Orthorhombic Ta2NbMo4 from first principles

The starting structure is that of Mo (Im-3m), with 2/7 of the Mo replaced by Ta and 1/7 of the Mo replaced by Nb in one ordered arrangement.

The geometry is from PBE (Quantum ESPRESSO, 60 Ry cutoff) under symmetry constraints. Values from the machine-learned potential SevenNet-l3i5 follow a separate relaxation.

Computing times, on virtual CPUs of a shared server
Method | k-points | One run
PBE (Quantum ESPRESSO) | 13×13×13 | 12 min on 16 CPUs
SevenNet-l3i5 | n/a | under 1 s on 1 CPU
One run is the wall time to compute the 7-atom cell from scratch, at fixed geometry with those k-points, plus any analysis of its bands, orbitals and charges, which differs between methods.

The density of states is a broadened average over interpolated bands, and can be 20% or more from the value at the Fermi level itself. The k-mesh alone can make changes of about 3% in the density of states, so its trend here is hardly resolved.

Property | Method and value
Formation energy (eV/atom) | PBE gives −0.067, SevenNet-l3i5 gives −0.096
Bulk modulus (GPa) | SevenNet-l3i5 gives 225
Density of states within 0.4 eV of E_F (states/eV per atom) | PBE gives 0.67

At 0 K, SevenNet-l3i5 finds no imaginary vibration in a supercell of 28 atoms.

data_Ta2NbMo4
_symmetry_space_group_name_H-M 'Fmm2'
_symmetry_Int_Tables_number 42
_cell_length_a 3.211
_cell_length_b 4.617
_cell_length_c 31.625
_cell_angle_alpha 90
_cell_angle_beta 90
_cell_angle_gamma 90
loop_
_atom_site_label
_atom_site_fract_x
_atom_site_fract_y
_atom_site_fract_z
Nb1 0 0 0.1445
Mo1 0 0 0.9966
Mo2 0 0 0.428
Mo3 0 0 0.8593
Mo4 0 0 0.716
Ta1 0 0 0.2874
Ta2 0 0 0.5682